Relaxed structures: MoGaO3

Films of MoGaO3 were cut with (001), (010) or (110) faces. Each has the bulk's composition, and bare surfaces. Indices refer to the conventional cell of the ordered crystal (C2/c). The in-plane lattice was held at the bulk's, and all atoms relaxed.

MoGaO3 (C2/c), spin-polarized, not the ground state, relaxed in PBEsol:
{"group": "C2/c", "cell": {"a": 10.802, "b": 9.1, "c": 5.693, "beta": 113.59}, "sites": [["Ga", "8f", 0.2052, 0.0821, 0.6881], ["Mo", "4e", 0, 0.2328, 0.25], ["Mo", "4e", 0, 0.4038, 0.75], ["O", "8f", 0.105, 0.4123, 0.1627], ["O", "8f", 0.1078, 0.2535, 0.6469], ["O", "8f", 0.147, 0.0674, 0.3322]]}

MoGaO3 (C2/c), spin-polarized, not the ground state, relaxed in HSE06:
{"group": "C2/c", "cell": {"a": 10.797, "b": 9.128, "c": 5.715, "beta": 113.69}, "sites": [["Ga", "8f", 0.2043, 0.0819, 0.6863], ["Mo", "4e", 0, 0.2328, 0.25], ["Mo", "4e", 0, 0.4039, 0.75], ["O", "8f", 0.1068, 0.2504, 0.6484], ["O", "8f", 0.1069, 0.4121, 0.1636], ["O", "8f", 0.1479, 0.065, 0.3342]]}

The (010) surface of MoGaO3 (C2/c), 9.1 Å film, spin-polarized, not the ground state, relaxed in r2SCAN:
40
Lattice="9.9966 -0.0096 0 -0.7878 5.6594 0 0 0 20.8733" pbc="T T F"
Ga 7.581 3.24 6.314
Ga 1.234 5.24 6.314
O 8.666 0.665 6.687
O 0.937 2.155 6.687
O 3.916 0.094 7.226
O 5.687 2.727 7.226
Mo 4.407 4.24 7.476
Mo -0.197 1.415 7.734
O 3.257 2.832 8.068
O 8.628 2.928 8.148
O 0.187 5.552 8.148
O 5.558 5.647 8.068
Mo 4.801 1.41 8.319
Mo -0.591 4.245 9.536
O 8.936 0.32 9.662
O 0.667 2.5 9.662
Ga 7.117 0.228 9.751
Ga 2.486 2.592 9.751
O 3.444 1.043 9.971
O 6.158 1.777 9.971
O 3.05 3.873 10.903
O 5.764 4.607 10.903
Ga 6.723 3.058 11.122
Ga 2.092 5.422 11.122
O 8.542 3.15 11.211
O 0.273 5.33 11.211
Mo -0.197 1.415 11.338
Mo 4.407 4.24 12.554
O 9.022 0.098 12.726
O 0.581 2.722 12.726
O 3.651 0.002 12.806
O 5.952 2.818 12.806
Mo -0.591 4.245 13.139
Mo 4.801 1.41 13.397
O 3.522 2.923 13.648
O 5.293 5.556 13.648
O 8.272 3.494 14.186
O 0.543 4.985 14.186
Ga 7.975 0.41 14.56
Ga 1.628 2.41 14.56

The (010) surface of MoGaO3 (C2/c), 9.1 Å film, spin-polarized, not the ground state, relaxed in PBEsol:
40
Lattice="9.9936 0.0008 0 -0.7817 5.6391 0 0 0 20.8733" pbc="T T F"
Ga 7.566 2.959 6.238
Ga 1.255 5.5 6.238
O 8.575 0.816 6.689
O 1.028 2.004 6.689
O 3.973 0.077 7.247
O 5.629 2.743 7.247
Mo 4.41 4.23 7.552
Mo -0.195 1.41 7.766
O 6.354 0.021 8.025
O 3.249 2.8 8.025
O 8.693 2.976 8.152
O 0.128 5.483 8.152
Mo 4.801 1.41 8.379
Mo -0.586 4.229 9.531
Ga 7.121 0.2 9.734
O 8.95 0.332 9.658
O 0.653 2.488 9.658
Ga 2.481 2.62 9.734
O 3.43 1.063 9.963
O 6.173 1.757 9.963
O 3.039 3.882 10.911
O 5.782 4.577 10.911
Ga 6.73 3.019 11.139
Ga 2.091 5.44 11.139
O 8.559 3.152 11.215
O 0.262 5.308 11.215
Mo -0.195 1.41 11.343
Mo 4.41 4.23 12.495
O 9.083 0.157 12.721
O 0.519 2.663 12.721
O 5.963 2.84 12.848
O 2.858 5.619 12.848
Mo -0.586 4.229 13.107
Mo 4.801 1.41 13.321
O 3.582 2.897 13.626
O 5.239 5.562 13.626
O 8.184 3.636 14.184
O 0.637 4.824 14.184
Ga 7.957 0.139 14.635
Ga 1.646 2.681 14.635

The (110) surface of MoGaO3 (C2/c), 13.4 Å film, spin-polarized, not the ground state, relaxed in r2SCAN:
40
Lattice="5.714 0.0021 0 -2.1655 6.741 0 0 0 26.1667" pbc="T T F"
O 2.02 2.222 6.78
O 0.463 5.688 7.175
Mo 1.218 3.83 7.472
Ga 2.27 0.728 7.725
O -0.428 2.799 7.85
Mo -0.962 4.772 8.22
O 0.631 0.06 8.329
O 2.68 4.165 8.676
Ga 5.194 1.325 8.926
O 3.402 0.918 9.168
O -1.177 4.613 10.294
Ga 2.747 4.211 10.533
O -0.294 1.708 10.71
O 1.645 5.5 11.177
Mo 3.583 0.875 11.28
O 2.623 2.77 11.731
Ga -0.117 5.168 11.667
O 1.78 0.172 12.134
Mo 0.737 1.907 12.446
O -0.194 3.834 12.957
O 4.532 1.213 13.209
Mo 3.601 3.14 13.721
O 2.558 4.875 14.032
O 1.714 2.277 14.436
Ga 2.289 6.62 14.499
Mo 0.755 4.173 14.887
O 0.528 6.288 14.99
O 4.632 3.339 15.456
Ga 1.591 0.836 15.633
O 5.515 0.434 15.872
O 0.936 4.129 16.999
Ga -0.856 3.722 17.241
O 1.657 0.882 17.491
O 3.707 4.987 17.838
Mo 5.3 0.275 17.947
O 4.766 2.248 18.317
Ga 2.067 4.319 18.441
Mo 3.12 1.218 18.694
O 1.71 6.101 18.992
O 2.317 2.825 19.387

The (110) surface of MoGaO3 (C2/c), 13.4 Å film, spin-polarized, not the ground state, relaxed in PBEsol:
40
Lattice="5.6931 -0.0003 0 -2.1604 6.7232 0 0 0 26.1667" pbc="T T F"
O 2.025 2.278 6.772
O 0.473 5.715 7.183
Mo 1.24 3.872 7.488
Ga 2.281 0.781 7.727
O -0.398 2.852 7.892
Mo -0.941 4.802 8.22
O 0.639 0.078 8.322
O 2.705 4.234 8.668
Ga 5.198 1.353 8.947
O 3.392 0.977 9.202
O -1.143 4.594 10.271
Ga 2.74 4.221 10.543
O -0.297 1.719 10.75
O 1.665 5.535 11.228
Mo 3.567 0.891 11.286
Ga -0.11 5.157 11.671
O 2.605 2.757 11.754
O 1.782 0.201 12.124
Mo 0.736 1.902 12.458
O -0.188 3.808 12.969
O 4.508 1.223 13.198
Mo 3.584 3.13 13.709
O 2.538 4.831 14.042
O 1.715 2.274 14.413
Ga 2.269 6.597 14.495
Mo 0.753 4.14 14.881
O 0.494 6.22 14.938
O 4.617 3.312 15.417
Ga 1.58 0.811 15.624
O 5.463 0.437 15.896
O 0.928 4.054 16.965
Ga -0.878 3.678 17.22
O 1.615 0.797 17.499
O 3.681 4.954 17.845
Mo 5.261 0.229 17.947
O 4.718 2.18 18.274
Ga 2.039 4.251 18.44
Mo 3.079 1.159 18.679
O 1.686 6.039 18.984
O 2.295 2.753 19.394

The (110) surface of MoGaO3 (C2/c), 13.4 Å film, spin-polarized, not the ground state, relaxed in HSE06:
40
Lattice="5.715 -0.0001 0 -2.1685 6.7282 0 0 0 26.1667" pbc="T T F"
O 2.017 2.211 6.785
O 0.453 5.651 7.21
Mo 1.227 3.813 7.474
Ga 2.265 0.721 7.735
O -0.431 2.811 7.853
O 0.625 0.068 8.334
Mo -0.978 4.767 8.253
O 2.684 4.147 8.681
Ga 5.189 1.334 8.926
O 3.401 0.913 9.174
O -1.188 4.632 10.31
Ga 2.742 4.207 10.535
O -0.297 1.699 10.716
O 1.637 5.495 11.174
Mo 3.585 0.881 11.282
O 2.624 2.769 11.735
Ga -0.118 5.17 11.681
O 1.786 0.188 12.129
Mo 0.737 1.91 12.443
O -0.203 3.827 12.96
O 4.539 1.208 13.207
Mo 3.6 3.125 13.723
O 2.551 4.848 14.037
O 1.713 2.266 14.432
Ga 2.286 6.594 14.486
Mo 0.751 4.154 14.885
O 0.531 6.269 14.993
O 4.634 3.336 15.451
Ga 1.594 0.828 15.632
O 5.524 0.403 15.857
O 0.935 4.122 16.993
Ga -0.852 3.701 17.24
O 1.652 0.889 17.486
O 3.712 4.967 17.832
Mo 5.315 0.268 17.914
O 4.768 2.224 18.313
Ga 2.072 4.315 18.432
Mo 3.11 1.222 18.693
O 1.716 6.113 18.957
O 2.319 2.824 19.382
